Relaxed structures: CdTe

In CdTe, one Te atom in 16 was replaced by As or I. All runs used one cell of 32 atoms, in which the atoms and the lattice relaxed.

CdTe (P42/mnm), relaxed in r2SCAN+SOC:
{"group": "P4_2/mnm", "cell": {"a": 7.977, "c": 4.667}, "sites": [["Cd", "4g", 0.1743, 0.8257, 0], ["Te", "4f", 0.1859, 0.1859, 0]]}

As substituting for Te in CdTe (P42/mnm), 1 in 16, relaxed in r2SCAN:
{"group": "Imm2", "cell": {"a": 11.269, "b": 18.621, "c": 11.145}, "sites": [["As", "2b", 0, 0.5, 0.184], ["Cd", "4c", 0.1671, 0.5, 0.0206], ["Cd", "4c", 0.1752, 0, 0.9995], ["Cd", "4d", 0, 0.1252, 0.327], ["Cd", "4d", 0, 0.126, 0.6731], ["Cd", "4d", 0, 0.3773, 0.6732], ["Cd", "4d", 0, 0.3844, 0.3125], ["Cd", "8e", 0.1752, 0.2495, 0.0006], ["Te", "2a", 0, 0, 0.1861], ["Te", "2a", 0, 0, 0.8127], ["Te", "2b", 0, 0.5, 0.8185], ["Te", "4d", 0, 0.2509, 0.1876], ["Te", "4d", 0, 0.2512, 0.8132], ["Te", "8e", 0.1844, 0.3754, 0.4952], ["Te", "8e", 0.1879, 0.1242, 0.5004]]}

As substituting for Te in CdTe (P42/mnm), 1 in 16, relaxed in PBEsol:
{"group": "Imm2", "cell": {"a": 11.175, "b": 18.384, "c": 11.053}, "sites": [["As", "2b", 0, 0.5, 0.1821], ["Cd", "4c", 0.1685, 0.5, 0.0196], ["Cd", "4c", 0.1764, 0, 0.9995], ["Cd", "4d", 0, 0.1251, 0.326], ["Cd", "4d", 0, 0.126, 0.6742], ["Cd", "4d", 0, 0.3772, 0.6744], ["Cd", "4d", 0, 0.3842, 0.3118], ["Cd", "8e", 0.1762, 0.2494, 0.0008], ["Te", "2a", 0, 0, 0.1842], ["Te", "2a", 0, 0, 0.8146], ["Te", "2b", 0, 0.5, 0.8204], ["Te", "4d", 0, 0.2509, 0.1859], ["Te", "4d", 0, 0.2511, 0.8151], ["Te", "8e", 0.1824, 0.3754, 0.4952], ["Te", "8e", 0.1862, 0.1241, 0.5004]]}

As substituting for Te in CdTe (P42/mnm), 1 in 16, relaxed in r2SCAN+SOC:
{"group": "Imm2", "cell": {"a": 11.279, "b": 18.637, "c": 11.128}, "sites": [["As", "2b", 0, 0.5, 0.8156], ["Cd", "4c", 0.1678, 0.5, 0.9778], ["Cd", "4c", 0.1753, 0, 0.0008], ["Cd", "4d", 0, 0.125, 0.6733], ["Cd", "4d", 0, 0.1259, 0.3276], ["Cd", "4d", 0, 0.3773, 0.3263], ["Cd", "4d", 0, 0.3843, 0.6878], ["Cd", "8e", 0.1753, 0.2495, 0.9992], ["Te", "2a", 0, 0, 0.1878], ["Te", "2a", 0, 0, 0.8145], ["Te", "2b", 0, 0.5, 0.1807], ["Te", "4d", 0, 0.251, 0.8124], ["Te", "4d", 0, 0.251, 0.1869], ["Te", "8e", 0.1843, 0.3755, 0.5045], ["Te", "8e", 0.188, 0.1242, 0.5002]]}

As substituting for Te in CdTe (P42/mnm), 1 in 16, relaxed in HSE06:
{"group": "Imm2", "cell": {"a": 11.301, "b": 18.596, "c": 11.175}, "sites": [["As", "2b", 0, 0.5, 0.1817], ["Cd", "4c", 0.1689, 0.5, 0.0196], ["Cd", "4c", 0.1762, 0, 0.9998], ["Cd", "4d", 0, 0.1251, 0.3263], ["Cd", "4d", 0, 0.1259, 0.6744], ["Cd", "4d", 0, 0.377, 0.6744], ["Cd", "4d", 0, 0.384, 0.3112], ["Cd", "8e", 0.1764, 0.2493, 0.0005], ["Te", "2a", 0, 0, 0.1847], ["Te", "2a", 0, 0, 0.8147], ["Te", "2b", 0, 0.5, 0.8198], ["Te", "4d", 0, 0.2506, 0.1857], ["Te", "4d", 0, 0.251, 0.815], ["Te", "8e", 0.1826, 0.3756, 0.4953], ["Te", "8e", 0.1861, 0.1243, 0.5007]]}

I substituting for Te in CdTe (P42/mnm), 1 in 16, relaxed in r2SCAN:
{"group": "Imm2", "cell": {"a": 11.389, "b": 18.636, "c": 11.395}, "sites": [["Cd", "4c", 0.1702, 0, 0.9981], ["Cd", "4c", 0.1838, 0.5, 0.0223], ["Cd", "4d", 0, 0.1242, 0.3247], ["Cd", "4d", 0, 0.1257, 0.6711], ["Cd", "4d", 0, 0.3656, 0.6628], ["Cd", "4d", 0, 0.3729, 0.3275], ["Cd", "8e", 0.1728, 0.2495, 0.0018], ["I", "2b", 0, 0.5, 0.8106], ["Te", "2a", 0, 0, 0.1841], ["Te", "2a", 0, 0, 0.8107], ["Te", "2b", 0, 0.5, 0.1891], ["Te", "4d", 0, 0.2491, 0.8164], ["Te", "4d", 0, 0.2496, 0.1853], ["Te", "8e", 0.1851, 0.1262, 0.4978], ["Te", "8e", 0.187, 0.3756, 0.4977]]}

I substituting for Te in CdTe (P42/mnm), 1 in 16, relaxed in PBEsol:
{"group": "Imm2", "cell": {"a": 11.285, "b": 18.395, "c": 11.296}, "sites": [["Cd", "4c", 0.1714, 0, 0.998], ["Cd", "4c", 0.1837, 0.5, 0.0205], ["Cd", "4d", 0, 0.1243, 0.3236], ["Cd", "4d", 0, 0.1257, 0.6723], ["Cd", "4d", 0, 0.3664, 0.6652], ["Cd", "4d", 0, 0.373, 0.3266], ["Cd", "8e", 0.1739, 0.2495, 0.0016], ["I", "2b", 0, 0.5, 0.8136], ["Te", "2a", 0, 0, 0.182], ["Te", "2a", 0, 0, 0.8127], ["Te", "2b", 0, 0.5, 0.1873], ["Te", "4d", 0, 0.2491, 0.8183], ["Te", "4d", 0, 0.2496, 0.1834], ["Te", "8e", 0.1833, 0.1262, 0.4978], ["Te", "8e", 0.1853, 0.3756, 0.4978]]}

I substituting for Te in CdTe (P42/mnm), 1 in 16, relaxed in r2SCAN+SOC:
{"group": "Imm2", "cell": {"a": 11.361, "b": 18.693, "c": 11.373}, "sites": [["Cd", "4c", 0.1704, 0, 0.0022], ["Cd", "4c", 0.185, 0.5, 0.9769], ["Cd", "4d", 0, 0.1242, 0.6758], ["Cd", "4d", 0, 0.1256, 0.329], ["Cd", "4d", 0, 0.3661, 0.3362], ["Cd", "4d", 0, 0.373, 0.6723], ["Cd", "8e", 0.1726, 0.2493, 0.9985], ["I", "2b", 0, 0.5, 0.1877], ["Te", "2a", 0, 0, 0.1899], ["Te", "2a", 0, 0, 0.816], ["Te", "2b", 0, 0.5, 0.8111], ["Te", "4d", 0, 0.2488, 0.1843], ["Te", "4d", 0, 0.2497, 0.8143], ["Te", "8e", 0.1858, 0.1263, 0.5026], ["Te", "8e", 0.1876, 0.3756, 0.5023]]}

I substituting for Te in CdTe (P42/mnm), 1 in 16, relaxed in HSE06:
{"group": "Imm2", "cell": {"a": 11.418, "b": 18.62, "c": 11.425}, "sites": [["Cd", "4c", 0.1716, 0, 0.001], ["Cd", "4c", 0.1852, 0.5, 0.9779], ["Cd", "4d", 0, 0.1243, 0.6758], ["Cd", "4d", 0, 0.1257, 0.3268], ["Cd", "4d", 0, 0.3655, 0.3372], ["Cd", "4d", 0, 0.373, 0.6742], ["Cd", "8e", 0.1737, 0.2497, 0.9985], ["I", "2b", 0, 0.5, 0.1895], ["Te", "2a", 0, 0, 0.1867], ["Te", "2a", 0, 0, 0.8168], ["Te", "2b", 0, 0.5, 0.8132], ["Te", "4d", 0, 0.2494, 0.8163], ["Te", "4d", 0, 0.2496, 0.1823], ["Te", "8e", 0.1833, 0.1262, 0.5013], ["Te", "8e", 0.1856, 0.3754, 0.503]]}
